Relaxed structures: Mg5ZnN4

In Mg5ZnN4, one N atom in 16 (6-fold site) was replaced by C, O or P. All runs used one cell of 40 atoms, in which the atoms and the lattice relaxed.

Mg5ZnN4 (Pmmn), relaxed in r2SCAN:
{"group": "Pmmn", "origin": 2, "cell": {"a": 6.704, "b": 7.053, "c": 5.134}, "sites": [["Mg", "2a", 0.25, 0.25, 0.7782], ["Mg", "8g", 0.0025, 0.0497, 0.2512], ["N", "4e", 0.25, 0.0013, 0.9978], ["N", "4f", 0.0007, 0.25, 0.5485], ["Zn", "2b", 0.25, 0.75, 0.225]]}

Mg5ZnN4 (Pmmn), relaxed in PBEsol:
{"group": "Pmmn", "origin": 2, "cell": {"a": 6.696, "b": 7.064, "c": 5.143}, "sites": [["Mg", "2a", 0.25, 0.25, 0.7798], ["Mg", "8g", 0.0026, 0.0505, 0.2514], ["N", "4e", 0.25, 0.0006, 0.9981], ["N", "4f", 0, 0.25, 0.5499], ["Zn", "2b", 0.25, 0.75, 0.2238]]}

Mg5ZnN4 (Pmmn), relaxed in r2SCAN+D3(BJ):
{"group": "Pmmn", "origin": 2, "cell": {"a": 6.67, "b": 7.012, "c": 5.111}, "sites": [["Mg", "2a", 0.25, 0.25, 0.7785], ["Mg", "8g", 0.0025, 0.0497, 0.2514], ["N", "4e", 0.25, 0.0013, 0.9977], ["N", "4f", 0.0007, 0.25, 0.5486], ["Zn", "2b", 0.25, 0.75, 0.2238]]}

C substituting for N (6-fold site) in Mg5ZnN4 (Pmmn), 1 in 16, spin-polarized, relaxed in r2SCAN:
40
Lattice="-6.7748 -0.0321 -5.1518 6.7748 -0.0321 -5.1518 0 -7.0622 -5.1961" pbc="T T T"
Mg 0 -7.114 -14.347
Mg -1.664 -5.715 -11.631
Mg 1.664 -5.715 -11.631
Zn 0 -3.593 -11.5
N 0 -5.368 -10.319
N -3.392 -5.335 -10.348
N 3.392 -5.335 -10.348
N 0 -1.812 -10.3
Zn -3.425 -7.069 -9.19
Zn 3.425 -7.069 -9.19
Mg -5.083 -4.947 -9.054
Mg 5.083 -4.947 -9.054
Mg -1.732 -5.007 -9.048
Mg 1.732 -5.007 -9.048
Mg -1.683 -2.18 -9.029
Mg 1.683 -2.18 -9.029
N -1.724 -7.059 -8.006
N 1.724 -7.059 -8.006
N -1.681 -0.053 -7.979
N 1.681 -0.053 -7.979
N -5.086 -3.563 -7.495
N -1.735 -3.594 -7.52
N 1.735 -3.594 -7.52
N 5.086 -3.563 -7.495
Mg -1.682 -5.628 -6.485
Mg 1.682 -5.628 -6.485
Mg -1.776 -1.478 -6.47
Mg 1.776 -1.478 -6.47
Zn 0 -3.498 -6.405
Mg -5.124 -1.434 -6.44
Mg 5.124 -1.434 -6.44
Mg -3.416 -3.568 -6.319
Mg 3.416 -3.568 -6.319
N 0 -5.295 -5.19
N -3.447 -1.804 -5.175
N 3.447 -1.804 -5.175
C 0 -1.836 -5.149
Mg 0 -0.033 -3.918
Mg -1.82 -2.087 -3.841
Mg 1.82 -2.087 -3.841

C substituting for N (6-fold site) in Mg5ZnN4 (Pmmn), 1 in 16, spin-polarized, relaxed in PBEsol:
40
Lattice="-6.7644 -0.0326 -5.1597 6.7644 -0.0326 -5.1597 0 -7.0727 -5.2046" pbc="T T T"
Mg 0 -7.127 -14.376
Mg -1.662 -5.727 -11.651
Mg 1.662 -5.727 -11.651
Zn 0 -3.597 -11.512
N -3.387 -5.348 -10.364
N 3.387 -5.348 -10.364
N 0 -5.369 -10.338
N 0 -1.821 -10.317
Zn -3.417 -7.083 -9.211
Zn 3.417 -7.083 -9.211
Mg -1.73 -5.01 -9.062
Mg 1.73 -5.01 -9.062
Mg -5.073 -4.949 -9.068
Mg 5.073 -4.949 -9.068
Mg -1.681 -2.192 -9.04
Mg 1.681 -2.192 -9.04
N -1.725 -7.069 -8.026
N 1.725 -7.069 -8.026
N -1.683 -0.051 -7.999
N 1.683 -0.051 -7.999
N -5.082 -3.571 -7.499
N -1.726 -3.604 -7.525
N 1.726 -3.604 -7.525
N 5.082 -3.571 -7.499
Mg -1.679 -5.641 -6.5
Mg 1.679 -5.641 -6.5
Mg -1.766 -1.468 -6.476
Mg 1.766 -1.468 -6.476
Mg -5.116 -1.429 -6.45
Mg 5.116 -1.429 -6.45
Zn 0 -3.5 -6.399
Mg -3.407 -3.571 -6.322
Mg 3.407 -3.571 -6.322
N 0 -5.302 -5.202
N -3.442 -1.801 -5.181
C 0 -1.849 -5.157
N 3.442 -1.801 -5.181
Mg 0 -0.039 -3.939
Mg -1.811 -2.099 -3.847
Mg 1.811 -2.099 -3.847

C substituting for N (6-fold site) in Mg5ZnN4 (Pmmn), 1 in 16, spin-polarized, relaxed in r2SCAN+D3(BJ):
40
Lattice="-6.7396 -0.0315 -5.1275 6.7396 -0.0315 -5.1275 0 -7.0212 -5.171" pbc="T T T"
Mg 0 -7.071 -14.282
Mg -1.656 -5.68 -11.577
Mg 1.656 -5.68 -11.577
Zn 0 -3.572 -11.437
N -3.374 -5.303 -10.3
N 0 -5.337 -10.269
N 3.374 -5.303 -10.3
N 0 -1.801 -10.25
Zn -3.407 -7.03 -9.151
Zn 3.407 -7.03 -9.151
Mg -1.723 -4.977 -9.005
Mg 1.723 -4.977 -9.005
Mg -5.056 -4.919 -9.01
Mg 5.056 -4.919 -9.01
Mg -1.673 -2.165 -8.984
Mg 1.673 -2.165 -8.984
N -1.716 -7.018 -7.967
N 1.716 -7.018 -7.967
N -1.671 -0.051 -7.942
N 1.671 -0.051 -7.942
N -1.727 -3.573 -7.485
N 1.727 -3.573 -7.485
N -5.06 -3.543 -7.459
N 5.06 -3.543 -7.459
Mg -1.674 -5.596 -6.456
Mg 1.674 -5.596 -6.456
Zn 0 -3.478 -6.372
Mg -1.766 -1.467 -6.439
Mg 1.766 -1.467 -6.439
Mg -5.098 -1.427 -6.411
Mg 5.098 -1.427 -6.411
Mg -3.398 -3.546 -6.288
Mg 3.398 -3.546 -6.288
N 0 -5.264 -5.166
N -3.429 -1.793 -5.151
N 3.429 -1.793 -5.151
C 0 -1.824 -5.123
Mg 0 -0.033 -3.9
Mg -1.808 -2.075 -3.822
Mg 1.808 -2.075 -3.822

O substituting for N (6-fold site) in Mg5ZnN4 (Pmmn), 1 in 16, relaxed in r2SCAN:
40
Lattice="-6.6967 0.0131 -5.146 6.6967 0.0131 -5.146 0 -7.123 -5.128" pbc="T T T"
Mg 0 -7.087 -14.285
Mg -1.652 -5.699 -11.564
Mg 1.652 -5.699 -11.564
Zn 0 -3.554 -11.424
N -3.345 -5.312 -10.287
N 3.345 -5.312 -10.287
N 0 -1.742 -10.273
N 0 -5.341 -10.247
Zn -3.353 -7.089 -9.115
Mg 0 -7.061 -9.081
Zn 3.353 -7.089 -9.115
Mg -5.012 -4.93 -8.998
Mg -1.705 -4.912 -8.995
Mg 1.705 -4.912 -8.995
Mg 5.012 -4.93 -8.998
Mg -1.692 -2.077 -9.004
Mg 1.692 -2.077 -9.004
N -1.662 0.011 -7.96
N 1.662 0.011 -7.96
N -5.022 -3.53 -7.461
N -1.685 -3.483 -7.47
N 1.685 -3.483 -7.47
N 5.022 -3.53 -7.461
Zn 0 -3.732 -6.474
Mg -1.707 -5.807 -6.394
Mg 1.707 -5.807 -6.394
Mg -5.046 -1.46 -6.43
Mg 5.046 -1.46 -6.43
Mg -1.666 -1.424 -6.444
Mg 1.666 -1.424 -6.444
Mg -3.341 -3.564 -6.269
Mg 3.341 -3.564 -6.269
N 0 -5.347 -5.152
N -3.326 -1.781 -5.155
N 3.326 -1.781 -5.155
O 0 -1.645 -5.089
Mg -1.732 -2.102 -3.823
Mg 1.732 -2.102 -3.823
N -1.678 -0.055 -2.818
N 1.678 -0.055 -2.818

O substituting for N (6-fold site) in Mg5ZnN4 (Pmmn), 1 in 16, relaxed in PBEsol:
40
Lattice="-6.688 0.013 -5.1533 6.688 0.013 -5.1533 0 -7.1333 -5.1354" pbc="T T T"
Mg 0 -7.096 -14.316
Mg -1.649 -5.714 -11.58
Mg 1.649 -5.714 -11.58
Zn 0 -3.561 -11.435
N -3.34 -5.324 -10.297
N 0 -5.341 -10.261
N 3.34 -5.324 -10.297
N 0 -1.749 -10.291
Zn -3.348 -7.099 -9.132
Mg 0 -7.07 -9.102
Zn 3.348 -7.099 -9.132
Mg -5.005 -4.934 -9.008
Mg -1.703 -4.912 -9.004
Mg 1.703 -4.912 -9.004
Mg 5.005 -4.934 -9.008
Mg -1.692 -2.083 -9.017
Mg 1.692 -2.083 -9.017
N -1.663 0.013 -7.979
N 1.663 0.013 -7.979
N -5.019 -3.535 -7.465
N -1.681 -3.484 -7.474
N 1.681 -3.484 -7.474
N 5.019 -3.535 -7.465
Zn 0 -3.74 -6.482
Mg -1.661 -1.421 -6.456
Mg 1.661 -1.421 -6.456
Mg -1.707 -5.825 -6.402
Mg 1.707 -5.825 -6.402
Mg -5.04 -1.46 -6.442
Mg 5.04 -1.46 -6.442
Mg -3.337 -3.57 -6.269
Mg 3.337 -3.57 -6.269
N 0 -5.349 -5.163
N -3.321 -1.777 -5.162
N 3.321 -1.777 -5.162
O 0 -1.652 -5.101
Mg -1.728 -2.112 -3.83
Mg 1.728 -2.112 -3.83
N -1.681 -0.057 -2.829
N 1.681 -0.057 -2.829

O substituting for N (6-fold site) in Mg5ZnN4 (Pmmn), 1 in 16, relaxed in r2SCAN+D3(BJ):
40
Lattice="-6.6664 0.0114 -5.1232 6.6664 0.0114 -5.1232 0 -7.0721 -5.1075" pbc="T T T"
Mg 0 -7.04 -14.228
Mg -1.645 -5.655 -11.516
Mg 1.645 -5.655 -11.516
Zn 0 -3.529 -11.365
N -3.33 -5.276 -10.244
N 0 -5.306 -10.204
N 3.33 -5.276 -10.244
N 0 -1.733 -10.228
Zn -3.338 -7.044 -9.089
Mg 0 -7.017 -9.051
Zn 3.338 -7.044 -9.089
Mg -4.987 -4.905 -8.956
Mg -1.697 -4.89 -8.953
Mg 1.697 -4.89 -8.953
Mg 4.987 -4.905 -8.956
Mg -1.683 -2.071 -8.964
Mg 1.683 -2.071 -8.964
N -1.655 0.012 -7.928
N 1.655 0.012 -7.928
N -4.999 -3.51 -7.427
N -1.678 -3.468 -7.433
N 1.678 -3.468 -7.433
N 4.999 -3.51 -7.427
Mg -1.696 -5.751 -6.372
Mg 1.696 -5.751 -6.372
Zn 0 -3.687 -6.42
Mg -5.024 -1.443 -6.403
Mg -1.661 -1.411 -6.418
Mg 1.661 -1.411 -6.418
Mg 5.024 -1.443 -6.403
Mg -3.328 -3.538 -6.238
Mg 3.328 -3.538 -6.238
N 0 -5.307 -5.127
N -3.312 -1.768 -5.133
N 3.312 -1.768 -5.133
O 0 -1.648 -5.071
Mg -1.723 -2.095 -3.807
Mg 1.723 -2.095 -3.807
N -1.67 -0.048 -2.81
N 1.67 -0.048 -2.81

P substituting for N (6-fold site) in Mg5ZnN4 (Pmmn), 1 in 16, relaxed in r2SCAN:
40
Lattice="-6.8365 -0.0523 -5.1868 6.8365 -0.0523 -5.1868 0 -7.1629 -5.2591" pbc="T T T"
Mg 0 -7.251 -14.475
N -1.692 -7.203 -13.3
N 1.692 -7.203 -13.3
Mg -1.65 -5.781 -11.747
Mg 1.65 -5.781 -11.747
Zn 0 -3.678 -11.576
N -3.433 -5.432 -10.439
N 0 -5.427 -10.37
N 3.433 -5.432 -10.439
N 0 -1.881 -10.355
Zn -3.501 -7.135 -9.276
Zn 3.501 -7.135 -9.276
Mg -5.2 -4.991 -9.174
Mg 5.2 -4.991 -9.174
Mg 0 -7.137 -9.106
Mg -1.786 -5.092 -9.149
Mg 1.786 -5.092 -9.149
Mg -1.658 -2.249 -9.101
Mg 1.658 -2.249 -9.101
N -1.8 -3.686 -7.63
N 1.8 -3.686 -7.63
N -5.12 -3.666 -7.522
N 5.12 -3.666 -7.522
Zn 0 -3.715 -6.717
Mg -1.743 -5.766 -6.547
Mg 1.743 -5.766 -6.547
Mg -5.22 -1.482 -6.459
Mg 5.22 -1.482 -6.459
Mg -1.951 -1.427 -6.548
Mg 1.951 -1.427 -6.548
Mg -3.443 -3.644 -6.356
Mg 3.443 -3.644 -6.356
N 0 -5.469 -5.32
P 0 -2.012 -5.157
N -3.543 -1.84 -5.214
N 3.543 -1.84 -5.214
Mg -2.033 -2.127 -3.773
Mg 2.033 -2.127 -3.773
N -1.782 -0.034 -2.812
N 1.782 -0.034 -2.812

P substituting for N (6-fold site) in Mg5ZnN4 (Pmmn), 1 in 16, relaxed in PBEsol:
40
Lattice="-6.824 -0.0472 -5.1931 6.824 -0.0472 -5.1931 0 -7.1661 -5.2583" pbc="T T T"
Mg 0 -7.239 -14.489
N -1.684 -7.237 -13.303
N 1.684 -7.237 -13.303
Mg -1.654 -5.775 -11.789
Mg 1.654 -5.775 -11.789
Zn 0 -3.669 -11.576
N -3.436 -5.428 -10.45
N 0 -5.443 -10.4
N 3.436 -5.428 -10.45
N 0 -1.886 -10.357
Zn -3.514 -7.11 -9.28
Zn 3.514 -7.11 -9.28
Mg -1.776 -5.082 -9.178
Mg 1.776 -5.082 -9.178
Mg -5.215 -4.919 -9.22
Mg 5.215 -4.919 -9.22
Mg 0 -7.162 -9.135
Mg -1.655 -2.231 -9.086
Mg 1.655 -2.231 -9.086
N -1.798 -3.698 -7.637
N 1.798 -3.698 -7.637
N -5.112 -3.666 -7.517
N 5.112 -3.666 -7.517
Zn 0 -3.721 -6.764
Mg -1.746 -5.774 -6.568
Mg 1.746 -5.774 -6.568
Mg -1.921 -1.417 -6.514
Mg 1.921 -1.417 -6.514
Mg -5.217 -1.464 -6.45
Mg 5.217 -1.464 -6.45
Mg -3.434 -3.633 -6.349
Mg 3.434 -3.633 -6.349
N 0 -5.482 -5.341
N -3.539 -1.826 -5.211
N 3.539 -1.826 -5.211
P 0 -2.12 -5.096
Mg -2.069 -2.107 -3.741
Mg 2.069 -2.107 -3.741
N -1.787 -0.043 -2.83
N 1.787 -0.043 -2.83

P substituting for N (6-fold site) in Mg5ZnN4 (Pmmn), 1 in 16, relaxed in r2SCAN+D3(BJ):
40
Lattice="-6.8035 -0.0483 -5.1633 6.8035 -0.0483 -5.1633 0 -7.1102 -5.2302" pbc="T T T"
Mg 0 -7.19 -14.409
N -1.68 -7.152 -13.235
N 1.68 -7.152 -13.235
Mg -1.644 -5.738 -11.691
Mg 1.644 -5.738 -11.691
Zn 0 -3.646 -11.512
N -3.418 -5.385 -10.388
N 3.418 -5.385 -10.388
N 0 -5.386 -10.317
N 0 -1.862 -10.308
Zn -3.487 -7.079 -9.237
Zn 3.487 -7.079 -9.237
Mg 0 -7.084 -9.06
Mg -1.778 -5.049 -9.103
Mg 1.778 -5.049 -9.103
Mg -5.179 -4.942 -9.13
Mg 5.179 -4.942 -9.13
Mg -1.649 -2.219 -9.057
Mg 1.649 -2.219 -9.057
N -1.796 -3.647 -7.591
N 1.796 -3.647 -7.591
N -5.096 -3.634 -7.483
N 5.096 -3.634 -7.483
Zn 0 -3.69 -6.687
Mg -1.739 -5.723 -6.514
Mg 1.739 -5.723 -6.514
Mg -1.931 -1.426 -6.518
Mg 1.931 -1.426 -6.518
Mg -5.197 -1.47 -6.433
Mg 5.197 -1.47 -6.433
Mg -3.429 -3.612 -6.321
Mg 3.429 -3.612 -6.321
N 0 -5.428 -5.298
N -3.526 -1.819 -5.19
N 3.526 -1.819 -5.19
P 0 -2.012 -5.116
Mg -2.032 -2.106 -3.75
Mg 2.032 -2.106 -3.75
N -1.777 -0.03 -2.802
N 1.777 -0.03 -2.802
